Relaxed structures: La4YIn5

Films of La4YIn5 were cut with (110) or (101) faces. Each has the bulk's composition, and bare surfaces. Indices refer to the conventional cell of the ordered crystal (P4/mmm). On the cubic axes of the simpler crystal in which Y and La aren't told apart, (110) is of the type {110} and (101) is of the type {510}. The in-plane lattice was held at the bulk's, and all atoms relaxed.

La4YIn5 (P4/mmm), relaxed in PBEsol:
{"group": "P4/mmm", "cell": {"a": 3.811, "c": 19.742}, "sites": [["In", "1d", 0.5, 0.5, 0.5], ["In", "2h", 0.5, 0.5, 0.0883], ["In", "2h", 0.5, 0.5, 0.2948], ["La", "2g", 0, 0, 0.1924], ["La", "2g", 0, 0, 0.3975], ["Y", "1a", 0, 0, 0]]}

The (110) surface of La4YIn5 (P4/mmm), 10.8 Å film, relaxed in r2SCAN:
40
Lattice="20.1133 0 0 0 5.464 0 0 0 21.0865" pbc="T T F"
La 8.019 2.732 6.217
La 12.094 2.732 6.217
Y 0 2.732 6.272
La 3.839 2.732 6.324
La 16.274 2.732 6.324
In 1.739 0 6.568
In 10.057 0 6.621
In 18.374 0 6.568
In 5.981 0 6.665
In 14.133 0 6.665
In 5.949 2.732 8.885
In 10.057 2.732 8.864
In 14.165 2.732 8.885
In 1.747 2.732 8.972
In 18.366 2.732 8.972
Y 0 0 9.35
La 3.894 0 9.384
La 8.023 0 9.423
La 12.09 0 9.423
La 16.219 0 9.384
Y 0 2.732 11.737
La 3.894 2.732 11.703
La 8.023 2.732 11.663
La 12.09 2.732 11.663
La 16.219 2.732 11.703
In 1.747 0 12.115
In 18.366 0 12.115
In 5.949 0 12.202
In 10.057 0 12.222
In 14.165 0 12.202
In 5.981 2.732 14.421
In 14.133 2.732 14.421
In 1.739 2.732 14.518
In 10.057 2.732 14.466
In 18.374 2.732 14.518
Y 0 0 14.815
La 3.839 0 14.763
La 16.274 0 14.763
La 8.019 0 14.869
La 12.094 0 14.869

The (110) surface of La4YIn5 (P4/mmm), 10.8 Å film, relaxed in PBEsol:
40
Lattice="19.7399 0 0 0 5.3905 0 0 0 21.0865" pbc="T T F"
La 7.885 2.695 6.219
La 11.855 2.695 6.219
Y 0 2.695 6.336
La 3.797 2.695 6.384
La 15.943 2.695 6.384
In 1.732 0 6.669
In 5.917 0 6.725
In 9.87 0 6.668
In 13.823 0 6.725
In 18.008 0 6.669
In 9.87 2.695 8.836
In 5.897 2.695 8.88
In 13.843 2.695 8.88
In 1.756 2.695 8.984
In 17.984 2.695 8.984
Y 0 0 9.398
La 3.866 0 9.42
La 15.874 0 9.42
La 7.904 0 9.46
La 11.836 0 9.46
La 7.904 2.695 11.626
La 11.836 2.695 11.626
Y 0 2.695 11.688
La 3.866 2.695 11.667
La 15.874 2.695 11.667
In 1.756 0 12.103
In 17.984 0 12.103
In 5.897 0 12.206
In 13.843 0 12.206
In 9.87 0 12.251
In 1.732 2.695 14.417
In 5.917 2.695 14.361
In 9.87 2.695 14.419
In 13.823 2.695 14.361
In 18.008 2.695 14.417
La 3.797 0 14.703
La 15.943 0 14.703
Y 0 0 14.751
La 7.885 0 14.868
La 11.855 0 14.868

The (101) surface of La4YIn5 (P4/mmm), 11.2 Å film, relaxed in r2SCAN:
30
Lattice="20.481 0 0 0 3.8636 0 0 0 23.5677" pbc="T T F"
In 1.796 1.932 6.794
La 11.562 0 6.87
In 5.248 1.932 7.366
La 15.851 0 7.471
In 9.005 1.932 7.703
Y 19.965 0 7.772
In 13.494 1.932 8.823
La 3.208 0 9.094
In 17.864 1.932 9.29
La 6.957 0 9.522
La 10.946 0 10.001
In 0.561 1.932 10.13
La 15.37 0 11.007
In 4.78 1.932 11.472
Y 19.008 0 11.784
In 8.767 1.932 11.784
In 12.755 1.932 12.096
La 2.164 0 12.561
In 16.973 1.932 13.437
La 6.588 0 13.567
La 10.578 0 14.046
In 20.152 1.932 14.278
La 14.327 0 14.474
In 4.04 1.932 14.744
Y 18.051 0 15.796
In 8.529 1.932 15.865
La 1.684 0 16.097
In 12.287 1.932 16.202
La 5.973 0 16.698
In 15.739 1.932 16.774

The (101) surface of La4YIn5 (P4/mmm), 11.2 Å film, relaxed in PBEsol:
30
Lattice="20.1045 0 0 0 3.8117 0 0 0 23.5677" pbc="T T F"
La 11.315 0 6.937
In 1.834 1.906 6.91
In 5.214 1.906 7.442
La 15.583 0 7.537
In 8.726 1.906 7.681
Y 19.617 0 7.832
In 13.213 1.906 8.858
La 3.212 0 9.211
In 17.54 1.906 9.348
La 6.804 0 9.624
La 10.657 0 9.919
In 0.593 1.906 10.168
La 15.066 0 10.98
In 4.754 1.906 11.578
Y 18.658 0 11.784
In 8.606 1.906 11.784
In 12.458 1.906 11.989
La 2.146 0 12.588
In 16.62 1.906 13.4
La 6.555 0 13.648
La 10.409 0 13.943
In 19.777 1.906 14.22
La 14.001 0 14.357
In 3.999 1.906 14.709
Y 17.7 0 15.735
In 8.487 1.906 15.887
La 1.629 0 16.03
In 11.999 1.906 16.126
La 5.897 0 16.631
In 15.378 1.906 16.658
